Relaxed structures: SrZrO3

Hydrostatic pressure was applied to SrZrO3. The atoms and the lattice relaxed at each pressure.

SrZrO3 (I4/mcm), unstable to distortion according to a learned potential, relaxed in r2SCAN (VASP):
{"group": "I4/mcm", "cell": {"a": 5.777, "c": 8.365}, "sites": [["O", "4a", 0, 0, 0.25], ["O", "8h", 0.1926, 0.3074, 0.5], ["Sr", "4b", 0, 0.5, 0.25], ["Zr", "4c", 0, 0, 0]]}

SrZrO3 (I4/mcm), unstable to distortion according to a learned potential, relaxed in LDA (VASP):
{"group": "I4/mcm", "cell": {"a": 5.69, "c": 8.282}, "sites": [["O", "4a", 0, 0, 0.25], ["O", "8h", 0.1873, 0.3127, 0.5], ["Sr", "4b", 0, 0.5, 0.25], ["Zr", "4c", 0, 0, 0]]}

SrZrO3 (I4/mcm), at 3 GPa, relaxed in r2SCAN (VASP):
{"group": "I4/mcm", "cell": {"a": 5.736, "c": 8.331}, "sites": [["O", "4a", 0, 0, 0.25], ["O", "8h", 0.1906, 0.3094, 0.5], ["Sr", "4b", 0, 0.5, 0.25], ["Zr", "4c", 0, 0, 0]]}

SrZrO3 (I4/mcm), at 3 GPa, relaxed in PBEsol (Quantum ESPRESSO):
{"group": "I4/mcm", "cell": {"a": 5.695, "c": 8.291}, "sites": [["O", "4a", 0, 0, 0.25], ["O", "8h", 0.1872, 0.3128, 0.5], ["Sr", "4b", 0, 0.5, 0.25], ["Zr", "4c", 0, 0, 0]]}

SrZrO3 (I4/mcm), at 3 GPa, relaxed in LDA (VASP):
{"group": "I4/mcm", "cell": {"a": 5.65, "c": 8.251}, "sites": [["O", "4a", 0, 0, 0.25], ["O", "8h", 0.1852, 0.3148, 0.5], ["Sr", "4b", 0, 0.5, 0.25], ["Zr", "4c", 0, 0, 0]]}

SrZrO3 (I4/mcm), at 3 GPa, relaxed in HSE06 (VASP):
{"group": "I4/mcm", "cell": {"a": 5.728, "c": 8.3}, "sites": [["O", "4a", 0, 0, 0.25], ["O", "8h", 0.192, 0.308, 0.5], ["Sr", "4b", 0, 0.5, 0.25], ["Zr", "4c", 0, 0, 0]]}

SrZrO3 (I4/mcm), at 6 GPa, relaxed in r2SCAN (VASP):
{"group": "I4/mcm", "cell": {"a": 5.698, "c": 8.299}, "sites": [["O", "4a", 0, 0, 0.25], ["O", "8h", 0.1887, 0.3113, 0.5], ["Sr", "4b", 0, 0.5, 0.25], ["Zr", "4c", 0, 0, 0]]}

SrZrO3 (I4/mcm), at 6 GPa, relaxed in PBEsol (Quantum ESPRESSO):
{"group": "I4/mcm", "cell": {"a": 5.655, "c": 8.261}, "sites": [["O", "4a", 0, 0, 0.25], ["O", "8h", 0.1852, 0.3148, 0.5], ["Sr", "4b", 0, 0.5, 0.25], ["Zr", "4c", 0, 0, 0]]}

SrZrO3 (I4/mcm), at 6 GPa, relaxed in LDA (VASP):
{"group": "I4/mcm", "cell": {"a": 5.613, "c": 8.223}, "sites": [["O", "4a", 0, 0, 0.25], ["O", "8h", 0.1834, 0.3166, 0.5], ["Sr", "4b", 0, 0.5, 0.25], ["Zr", "4c", 0, 0, 0]]}

SrZrO3 (I4/mcm), at 6 GPa, relaxed in HSE06 (VASP):
{"group": "I4/mcm", "cell": {"a": 5.69, "c": 8.269}, "sites": [["O", "4a", 0, 0, 0.25], ["O", "8h", 0.19, 0.31, 0.5], ["Sr", "4b", 0, 0.5, 0.25], ["Zr", "4c", 0, 0, 0]]}

SrZrO3 (I4/mcm), at 12 GPa, relaxed in r2SCAN (VASP):
{"group": "I4/mcm", "cell": {"a": 5.628, "c": 8.243}, "sites": [["O", "4a", 0, 0, 0.25], ["O", "8h", 0.1853, 0.3147, 0.5], ["Sr", "4b", 0, 0.5, 0.25], ["Zr", "4c", 0, 0, 0]]}

SrZrO3 (I4/mcm), at 12 GPa, relaxed in PBEsol (Quantum ESPRESSO):
{"group": "I4/mcm", "cell": {"a": 5.584, "c": 8.206}, "sites": [["O", "4a", 0, 0, 0.25], ["O", "8h", 0.1818, 0.3182, 0.5], ["Sr", "4b", 0, 0.5, 0.25], ["Zr", "4c", 0, 0, 0]]}

SrZrO3 (I4/mcm), at 12 GPa, relaxed in LDA (VASP):
{"group": "I4/mcm", "cell": {"a": 5.547, "c": 8.173}, "sites": [["O", "4a", 0, 0, 0.25], ["O", "8h", 0.1803, 0.3197, 0.5], ["Sr", "4b", 0, 0.5, 0.25], ["Zr", "4c", 0, 0, 0]]}

SrZrO3 (I4/mcm), at 12 GPa, relaxed in HSE06 (VASP):
{"group": "I4/mcm", "cell": {"a": 5.62, "c": 8.214}, "sites": [["O", "4a", 0, 0, 0.25], ["O", "8h", 0.1865, 0.3135, 0.5], ["Sr", "4b", 0, 0.5, 0.25], ["Zr", "4c", 0, 0, 0]]}
